Relaxed structures: GaBNAs

In GaBNAs, every As atom was replaced by P or Sb. Each began in the structure of GaBNAs, and the atoms and the lattice relaxed within its symmetry.

GaBNAs (Cmm2), unstable to distortion according to a learned potential, relaxed in r2SCAN+D3(BJ) (VASP):
{"group": "Cmm2", "cell": {"a": 3.301, "b": 7.523, "c": 5.663}, "sites": [["As", "2b", 0, 0.5, 0.8619], ["B", "2a", 0, 0, 0.0473], ["Ga", "2b", 0, 0.5, 0.4584], ["N", "2a", 0, 0, 0.299]]}

GaBNAs (Cmm2), unstable to distortion according to a learned potential, relaxed in rev-vdW-DF2 (CP2K):
{"group": "Cmm2", "cell": {"a": 3.336, "b": 7.482, "c": 5.727}, "sites": [["As", "2b", 0, 0.5, 0.8632], ["B", "2a", 0, 0, 0.0474], ["Ga", "2b", 0, 0.5, 0.4585], ["N", "2a", 0, 0, 0.2975]]}

GaBNP (Cmm2), unstable to distortion according to a learned potential, relaxed in rVV10 (our DFT code):
{"group": "Cmm2", "cell": {"a": 3.244, "b": 7.403, "c": 5.607}, "sites": [["B", "2a", 0, 0, 0.039], ["Ga", "2b", 0, 0.5, 0.4668], ["N", "2a", 0, 0, 0.2952], ["P", "2b", 0, 0.5, 0.8656]]}

GaBNP (Cmm2), unstable to distortion according to a learned potential, relaxed in r2SCAN+D3(BJ) (VASP):
{"group": "Cmm2", "cell": {"a": 3.213, "b": 7.327, "c": 5.545}, "sites": [["B", "2a", 0, 0, 0.0392], ["Ga", "2b", 0, 0.5, 0.4661], ["N", "2a", 0, 0, 0.2971], ["P", "2b", 0, 0.5, 0.8643]]}

GaBNSb (Cmm2), unstable to distortion according to a learned potential, relaxed in r2SCAN+D3(BJ) (VASP):
{"group": "Cmm2", "cell": {"a": 3.53, "b": 6.749, "c": 6.026}, "sites": [["B", "2a", 0, 0, 0.0672], ["Ga", "2b", 0, 0.5, 0.4395], ["N", "2a", 0, 0, 0.3016], ["Sb", "2b", 0, 0.5, 0.8584]]}

GaBNSb (Cmm2), held on the lattice of GaBNAs, relaxed in rVV10 (our DFT code):
{"group": "Cmm2", "cell": {"a": 3.341, "b": 7.568, "c": 5.741}, "sites": [["B", "2a", 0, 0, 0.0624], ["Ga", "2b", 0, 0.5, 0.4438], ["N", "2a", 0, 0, 0.3055], ["Sb", "2b", 0, 0.5, 0.8548]]}

GaBNSb (Cmm2), held on the lattice of GaBNAs, relaxed in r2SCAN+D3(BJ) (VASP):
{"group": "Cmm2", "cell": {"a": 3.301, "b": 7.523, "c": 5.663}, "sites": [["B", "2a", 0, 0, 0.0627], ["Ga", "2b", 0, 0.5, 0.4428], ["N", "2a", 0, 0, 0.3079], ["Sb", "2b", 0, 0.5, 0.8532]]}

GaBNSb (Cmm2), held on the lattice of GaBNAs, relaxed in rev-vdW-DF2 (CP2K):
{"group": "Cmm2", "cell": {"a": 3.336, "b": 7.476, "c": 5.727}, "sites": [["B", "2a", 0, 0, 0.0619], ["Ga", "2b", 0, 0.5, 0.4435], ["N", "2a", 0, 0, 0.3059], ["Sb", "2b", 0, 0.5, 0.8553]]}
